Relaxed structures: InGaSe2

Sheets with different numbers of (0001) layers were taken from layered InGaSe2, stacked as in the bulk. Indices refer to the conventional cell of the ordered crystal (R3m). Each sheet stands free in vacuum, and its atoms and in-plane lattice relaxed.

A sheet of InGaSe2 (R3m), 3 layers, relaxed in PBE+D3(BJ) (GPAW):
12
Lattice="3.893 0 0 -1.9465 3.3714 0 0 0 34.3562" pbc="T T F"
Se 0 0 6.486
Ga 1.946 1.124 7.628
In 1.946 1.124 10.245
Se 0 0 11.604
Se 1.946 1.124 14.619
Ga 0 2.248 15.755
In 0 2.248 18.371
Se 1.946 1.124 19.728
Se 0 2.248 22.742
Ga 0 0 23.881
In 0 0 26.498
Se 0 2.248 27.859
